Cubic Fe14CoPd from first principles

This crystal was derived from Fe7Co (Im-3m) by replacing 50% of the Co by Pd in an ordered pattern.

How was it computed?
The geometry is from PBE (VASP, 450 eV cutoff) under symmetry constraints. Single-point runs followed with LAK (VASP). Values from the machine-learned potential PET-OMat-S follow a separate relaxation.

Computing times, on virtual CPUs of a shared server
Method | k-points | One run
PBE (VASP) | 6×6×6 | 3.3 min on 6 CPUs
LAK (VASP) | 6×6×6 | 4.5 min on 16 CPUs
PET-OMat-S | n/a | under 1 s on 1 CPU
One run is the wall time to compute the 16-atom cell from scratch, at fixed geometry with those k-points, plus any analysis of its bands, orbitals and charges, which differs between methods.

The density of states is a broadened average over interpolated bands, and can be 20% or more from the value at the Fermi level itself. The spins were started parallel, and another order may lie lower.

Where are the atoms?
data_Fe14CoPd
_symmetry_space_group_name_H-M 'Pm-3m'
_symmetry_Int_Tables_number 221
_cell_length_a 5.755
_cell_length_b 5.755
_cell_length_c 5.755
_cell_angle_alpha 90
_cell_angle_beta 90
_cell_angle_gamma 90
loop_
_atom_site_label
_atom_site_fract_x
_atom_site_fract_y
_atom_site_fract_z
Fe1 0 0 0.5
Fe2 0 0.5 0.5
Fe3 0.2558 0.2558 0.2558
Pd1 0 0 0
Co1 0.5 0.5 0.5

What does the calculation predict?
Property | PBE | PET-OMat-S | LAK
Formation energy (eV/atom) | 0.006 | 0.009 | n/a
Spin moment per atom (μB) | 2.34 | n/a | 2.51
Volume per atom (Å³) | 11.91 | 11.88 | n/a
Bulk modulus (GPa) | n/a | 152 | n/a
Density of states within 0.4 eV of E_F (states/eV per atom) | 0.80 | n/a | 0.52

It has no band gap in PBE, and the states at the Fermi level are mainly Fe d.

What is known of its stability?
At 0 K, PET-OMat-S finds no imaginary vibration at the zone centre. Its PBE energy of mixing from Fe7Co and Fe7Pd in the Im-3m structure is −7 meV/atom.